Crystal record: Cu2HgSnS3Te (Cm)

The starting structure is a calculated one from the Open Quantum Materials Database.

Structure relaxed by r2SCAN in the program VASP. Relaxed separately: PBEsol (Quantum ESPRESSO) and the machine-learned potential SevenNet-l3i5.

Computing times, on virtual CPUs of a shared Intel Xeon server
Method | k-points | One run
r2SCAN (VASP) | 8×8×7 | not given
r2SCAN (GPAW) | 8×8×7 | 6.9 min on 8 CPUs
PBEsol (Quantum ESPRESSO) | 8×8×7 | not given
HSE06 (VASP) | 8×8×6 | not given
SevenNet-l3i5 | n/a | under 1 s on 1 CPU
One run is the wall time to compute the 8-atom cell from scratch, at fixed geometry with those k-points, plus any analysis of its bands, orbitals and charges, which differs between methods. HSE06 (VASP) takes its exact exchange from every second k-point along each axis.

The formation energy's elemental references include the S8 molecule. The density of states is a broadened average over interpolated bands, and can be 20% or more from the value at the Fermi level itself.

data_Cu2HgSnS3Te
_symmetry_space_group_name_H-M 'Cm'
_symmetry_Int_Tables_number 8
_cell_length_a 8.138
_cell_length_b 8.132
_cell_length_c 6.916
_cell_angle_alpha 90
_cell_angle_beta 125.12
_cell_angle_gamma 90
loop_
_atom_site_label
_atom_site_fract_x
_atom_site_fract_y
_atom_site_fract_z
S1 0.119 0 0.2464
S2 0.154 0.2385 0.8032
Cu1 0.4995 0.2767 0.0004
Sn1 0.0321 0 0.5331
Te1 0.6217 0 0.2253
Hg1 0.5098 0 0.5337

At 0 K, SevenNet-l3i5 finds no imaginary vibration in a supercell of 64 atoms.

Formation energy (eV/atom): r2SCAN gives −0.316, PBEsol gives −0.253, SevenNet-l3i5 gives −0.249
Volume per atom (Å³): r2SCAN gives 23.40, PBEsol gives 22.84, SevenNet-l3i5 gives 23.91
Bulk modulus (GPa): SevenNet-l3i5 gives 59
Density of states at E_F (states/eV per atom): r2SCAN gives 0.04, PBEsol gives 0.08

It has no band gap in r2SCAN, and the states at the Fermi level are mainly Cu d and S p.